Relaxed structures: SiO2

A uniaxial stress strained SiO2 along [110]. Positive strain is tensile. The atoms and the rest of the lattice relaxed, so that the only stress is the imposed one.

SiO2 (P42/mnm), +1.5% uniaxial strain along [110], relaxed in PBEsol (VASP):
{"group": "Cmmm", "cell": {"a": 5.939, "b": 6.02, "c": 2.673}, "sites": [["O", "4h", 0.1935, 0, 0.5], ["O", "4i", 0, 0.3069, 0], ["Si", "2a", 0, 0, 0], ["Si", "2c", 0, 0.5, 0.5]]}

SiO2 (P42/mnm), +3% uniaxial strain along [110], relaxed in PBEsol (VASP):
{"group": "Cmmm", "cell": {"a": 5.947, "b": 6.109, "c": 2.662}, "sites": [["O", "4h", 0.1927, 0, 0.5], ["O", "4i", 0, 0.3081, 0], ["Si", "2a", 0, 0, 0], ["Si", "2c", 0, 0.5, 0.5]]}

SiO2 (P42/mnm), +4.5% uniaxial strain along [110], relaxed in PBEsol (VASP):
{"group": "Cmmm", "cell": {"a": 5.957, "b": 6.198, "c": 2.653}, "sites": [["O", "4h", 0.192, 0, 0.5], ["O", "4i", 0, 0.3096, 0], ["Si", "2a", 0, 0, 0], ["Si", "2c", 0, 0.5, 0.5]]}

SiO2 (P42/mnm), +4.5% uniaxial strain along [110], other dimensions held, relaxed in PBEsol (VASP):
{"group": "Cmmm", "cell": {"a": 5.931, "b": 6.198, "c": 2.684}, "sites": [["O", "4h", 0.1922, 0, 0.5], ["O", "4i", 0, 0.3094, 0], ["Si", "2a", 0, 0, 0], ["Si", "2c", 0, 0.5, 0.5]]}
